Relaxed structures: WTeO6

In WTeO6, every Te atom was replaced by S, Cr or Re. Each began in the structure of WTeO6, and the atoms and the lattice relaxed within its symmetry.

WTeO6 (P4/mmm), unstable to distortion according to a learned potential, relaxed in PBEsol (VASP):
{"group": "P4/mmm", "cell": {"a": 5.359, "c": 3.795}, "sites": [["O", "1b", 0, 0, 0.5], ["O", "1d", 0.5, 0.5, 0.5], ["O", "4j", 0.2498, 0.2498, 0], ["Te", "1c", 0.5, 0.5, 0], ["W", "1a", 0, 0, 0]]}

WSO6 (P4/mmm), unstable to distortion according to a learned potential, relaxed in PBEsol (VASP):
{"group": "P4/mmm", "cell": {"a": 4.939, "c": 3.69}, "sites": [["O", "1b", 0, 0, 0.5], ["O", "1d", 0.5, 0.5, 0.5], ["O", "4j", 0.2709, 0.2709, 0], ["S", "1c", 0.5, 0.5, 0], ["W", "1a", 0, 0, 0]]}

WCrO6 (P4/mmm), unstable to distortion according to a learned potential, relaxed in PBEsol (VASP):
{"group": "P4/mmm", "cell": {"a": 5.22, "c": 3.729}, "sites": [["Cr", "1c", 0.5, 0.5, 0], ["O", "1b", 0, 0, 0.5], ["O", "1d", 0.5, 0.5, 0.5], ["O", "4j", 0.2571, 0.2571, 0], ["W", "1a", 0, 0, 0]]}

WReO6 (P4/mmm), relaxed in PBEsol (VASP):
{"group": "P4/mmm", "cell": {"a": 5.357, "c": 3.786}, "sites": [["O", "1b", 0, 0, 0.5], ["O", "1d", 0.5, 0.5, 0.5], ["O", "4j", 0.252, 0.252, 0], ["Re", "1c", 0.5, 0.5, 0], ["W", "1a", 0, 0, 0]]}
